Relaxed structures: Ti2GeSi3

Films of Ti2GeSi3 were cut with (001) or (010) faces. Each has the bulk's composition, and bare surfaces. Indices refer to the conventional cell of the ordered crystal (P2/c). The in-plane lattice was held at the bulk's, and all atoms relaxed.

The (010) surface of Ti2GeSi3 (P2/c), 8.3 Å film, relaxed in PBEsol (GPAW):
12
Lattice="4.8188 0.0003 0 -2.4044 4.2858 0 0 0 20.5454" pbc="T T F"
Ge -0.599 3.214 6.602
Ti 0.604 1.072 7.278
Si 1.811 3.215 7.905
Si 3.013 1.072 8.381
Ti -0.599 3.214 9.364
Si 0.604 1.072 9.982
Si 1.811 3.215 10.564
Ti 3.013 1.072 11.181
Si -0.599 3.214 12.165
Si 0.604 1.072 12.64
Ti 1.811 3.215 13.267
Ge 3.013 1.072 13.944
